Computed properties of Al2Ti2O7 (Fd-3m)

This crystal was derived from Y2Ti2O7 (Fd-3m) by replacing Y by Al.

PBEsol: plane-wave DFT (GPAW), gave the structure
HSE06: hybrid DFT (VASP), at the PBEsol geometry
MACE-MPA-0: machine-learned potential, relaxed for itself
r2SCAN: meta-GGA DFT (VASP), relaxed for itself

Computing times, on virtual CPUs of a shared Intel Xeon server
Method | k-points | One run
PBEsol (GPAW) | 4×4×4 | 2.9 min on 4 CPUs
r2SCAN (VASP) | 4×4×4 | not given
HSE06 (VASP) | 2×2×2 | not given
M06-SX (VASP) | 2×2×2 | not given
MACE-MPA-0 | n/a | 1 s on 1 CPU
One run is the wall time to compute the 22-atom cell from scratch, at fixed geometry with those k-points, plus any analysis of its bands, orbitals and charges, which differs between methods.

A machine-learned potential finds that this structure, once disturbed, distorts and gains at least 339 meV per atom.

{"space_group": "Fd-3m (No. 227, origin choice 1)", "abc_angstrom": [9.513, 9.513, 9.513], "angles": [90, 90, 90], "sites": [["O", "8a", 0, 0, 0], ["O", "48f", 0, 0, 0.2767], ["Ti", "16d", 0.125, 0.125, 0.625], ["Al", "16c", 0.125, 0.125, 0.125]]}

Ti has 6 O at 1.92 Å; Al has 8 O at 2.06 to 2.22 Å.

At 0 K, PBEsol finds it unstable against strain.

Property | Method and value
Band gap (eV) | PBEsol gives 0.39, HSE06 gives 1.88, r2SCAN gives 0.93
Formation energy (eV/atom) | PBEsol gives −2.596, MACE-MPA-0 gives −2.680, r2SCAN gives −2.816
Volume per atom (Å³) | PBEsol gives 9.78, MACE-MPA-0 gives 9.86, r2SCAN gives 9.78
Harmonic-mean electron mass (m_e) | r2SCAN gives 0.454
Harmonic-mean hole mass (m_e) | r2SCAN gives 1.00
Highest TO phonon at Γ (cm⁻¹) | MACE-MPA-0 gives 803, r2SCAN gives 871

In PBEsol the gap is indirect; the valence edge is mainly O p; the conduction edge is mainly Ti d. The hybrid M06-SX in the program VASP disagrees on the band gap, giving 2.38 eV.